Relaxed structures: RuAl

In RuAl, one Ru atom in 16 was replaced by Ag, Pt or Au. All runs used one cell of 32 atoms, in which the atoms and the lattice relaxed.

Ag substituting for Ru in RuAl (Pm-3m), 1 in 16, relaxed in r2SCAN (VASP):
{"group": "Fm-3m", "cell": {"a": 11.963}, "sites": [["Ag", "4a", 0, 0, 0], ["Al", "32f", 0.124, 0.124, 0.376], ["Al", "32f", 0.1294, 0.1294, 0.1294], ["Ru", "4b", 0, 0, 0.5], ["Ru", "8c", 0.25, 0.25, 0.25], ["Ru", "24d", 0, 0.25, 0.25], ["Ru", "24e", 0, 0, 0.2465]]}

Ag substituting for Ru in RuAl (Pm-3m), 1 in 16, relaxed in PBE (VASP):
{"group": "Fm-3m", "cell": {"a": 12.048}, "sites": [["Ag", "4a", 0, 0, 0], ["Al", "32f", 0.1241, 0.1241, 0.3759], ["Al", "32f", 0.1293, 0.1293, 0.1293], ["Ru", "4b", 0, 0, 0.5], ["Ru", "8c", 0.25, 0.25, 0.25], ["Ru", "24d", 0, 0.25, 0.25], ["Ru", "24e", 0, 0, 0.2469]]}

Pt substituting for Ru in RuAl (Pm-3m), 1 in 16, relaxed in r2SCAN (VASP):
{"group": "Fm-3m", "cell": {"a": 11.94}, "sites": [["Al", "32f", 0.1244, 0.1244, 0.3756], ["Al", "32f", 0.127, 0.127, 0.127], ["Pt", "4a", 0, 0, 0], ["Ru", "4b", 0, 0, 0.5], ["Ru", "8c", 0.25, 0.25, 0.25], ["Ru", "24d", 0, 0.25, 0.25], ["Ru", "24e", 0, 0, 0.2484]]}

Pt substituting for Ru in RuAl (Pm-3m), 1 in 16, relaxed in PBE (VASP):
{"group": "Fm-3m", "cell": {"a": 12.023}, "sites": [["Al", "32f", 0.1245, 0.1245, 0.3755], ["Al", "32f", 0.127, 0.127, 0.127], ["Pt", "4a", 0, 0, 0], ["Ru", "4b", 0, 0, 0.5], ["Ru", "8c", 0.25, 0.25, 0.25], ["Ru", "24d", 0, 0.25, 0.25], ["Ru", "24e", 0, 0, 0.2486]]}

Au substituting for Ru in RuAl (Pm-3m), 1 in 16, relaxed in r2SCAN (VASP):
{"group": "Fm-3m", "cell": {"a": 11.961}, "sites": [["Al", "32f", 0.124, 0.124, 0.376], ["Al", "32f", 0.1291, 0.1291, 0.1291], ["Au", "4a", 0, 0, 0], ["Ru", "4b", 0, 0, 0.5], ["Ru", "8c", 0.25, 0.25, 0.25], ["Ru", "24d", 0, 0.25, 0.25], ["Ru", "24e", 0, 0, 0.2469]]}

Au substituting for Ru in RuAl (Pm-3m), 1 in 16, relaxed in PBE (VASP):
{"group": "Fm-3m", "cell": {"a": 12.045}, "sites": [["Al", "32f", 0.1241, 0.1241, 0.3759], ["Al", "32f", 0.1291, 0.1291, 0.1291], ["Au", "4a", 0, 0, 0], ["Ru", "4b", 0, 0, 0.5], ["Ru", "8c", 0.25, 0.25, 0.25], ["Ru", "24d", 0, 0.25, 0.25], ["Ru", "24e", 0, 0, 0.2473]]}
